Relaxed structures: Li2MnCl4

Biaxial strain was applied to Li2MnCl4 in the (001) plane. Positive strain is tensile. Indices refer to the conventional cell of the ordered crystal (I4/mmm). The atoms and the rest of the lattice relaxed, so that the only stress is the imposed one.

Li2MnCl4 (Fmmm), -1.5% biaxial strain in the (001) plane, spin-polarized, relaxed in PBE (VASP):
{"group": "Fmmm", "cell": {"a": 7.156, "b": 7.158, "c": 10.644}, "sites": [["Cl", "8e", 0.25, 0.25, 0], ["Cl", "8i", 0, 0, 0.2661], ["Li", "8f", 0.25, 0.25, 0.25], ["Mn", "4b", 0, 0, 0.5]]}

Li2MnCl4 (Fmmm), +1.5% biaxial strain in the (001) plane, spin-polarized, relaxed in PBE (VASP):
{"group": "Fmmm", "cell": {"a": 7.374, "b": 7.376, "c": 10.333}, "sites": [["Cl", "8e", 0.25, 0.25, 0], ["Cl", "8i", 0, 0, 0.2643], ["Li", "8f", 0.25, 0.25, 0.25], ["Mn", "4b", 0, 0, 0.5]]}

Li2MnCl4 (Fmmm), +3% biaxial strain in the (001) plane, spin-polarized, relaxed in PBE (VASP):
{"group": "Fmmm", "cell": {"a": 7.483, "b": 7.485, "c": 10.202}, "sites": [["Cl", "8e", 0.25, 0.25, 0], ["Cl", "8i", 0, 0, 0.2636], ["Li", "8f", 0.25, 0.25, 0.25], ["Mn", "4b", 0, 0, 0.5]]}

Li2MnCl4 (Fmmm), +3% biaxial strain in the (001) plane, other dimensions held, spin-polarized, relaxed in PBE (VASP):
{"group": "Fmmm", "cell": {"a": 7.483, "b": 7.485, "c": 10.477}, "sites": [["Cl", "8e", 0.25, 0.25, 0], ["Cl", "8i", 0, 0, 0.2679], ["Li", "8f", 0.25, 0.25, 0.25], ["Mn", "4b", 0, 0, 0.5]]}
